Crystal record: Sc2SnSe (Cmcm)

This crystal was built from Sc2SiSe (Cmcm) by replacing Si by Sn.

Structure relaxed by r2SCAN in the program VASP. Relaxed separately: PBEsol (VASP), the machine-learned potential PET-MAD-S 1.6 and SOGGA11 (VASP).

Computing times, on virtual CPUs of a shared AMD EPYC server
Method | k-points | One run
r2SCAN (VASP) | 10×9×9 | not given
r2SCAN (GPAW) | 10×9×9 | 42 min on 8 CPUs
PBEsol (VASP) | 10×9×9 | not given
SOGGA11 (VASP) | 10×9×9 | not given
PET-MAD-S 1.6 | n/a | under 1 s on 1 CPU
One run is the wall time to compute the 8-atom cell from scratch, at fixed geometry with those k-points, plus any analysis of its bands, orbitals and charges, which differs between methods.

SOGGA11 is a GGA of the Minnesota family, which keeps the gradient expansion to second order and was otherwise fitted to molecules. The density of states is a broadened average over interpolated bands, and can be 20% or more from the value at the Fermi level itself.

The crystal is orthorhombic (Cmcm). Its primitive cell in JSON:
{"lattice_angstrom": [[0.0, 0.0, -4.0699], [-4.0327, 0.0, 0.0], [-2.0163, 10.8345, 0.0]], "species": ["Sn", "Sn", "Sc", "Sc", "Sc", "Sc", "Se", "Se"], "fractional": [[0.75, 0.5511, 0.8978], [0.25, 0.4489, 0.1022], [0.75, 0.9332, 0.1336], [0.25, 0.0668, 0.8664], [0.75, 0.6859, 0.6282], [0.25, 0.3141, 0.3718], [0.75, 0.81, 0.3799], [0.25, 0.19, 0.6201]]}

Formation energy (eV/atom): r2SCAN gives −1.237, PBEsol gives −1.167, PET-MAD-S 1.6 gives −1.236, SOGGA11 gives −1.279
Volume per atom (Å³): r2SCAN gives 22.23, PBEsol gives 21.44, PET-MAD-S 1.6 gives 22.35, SOGGA11 gives 22.89
Bulk modulus (GPa): PET-MAD-S 1.6 gives 72
Density of states at E_F (states/eV per atom): r2SCAN gives 0.52, PBEsol gives 0.52, SOGGA11 gives 0.52

It has no band gap in r2SCAN, and the states at the Fermi level are mainly Sc d.

At 0 K, PET-MAD-S 1.6 finds no imaginary vibration in a supercell of 32 atoms.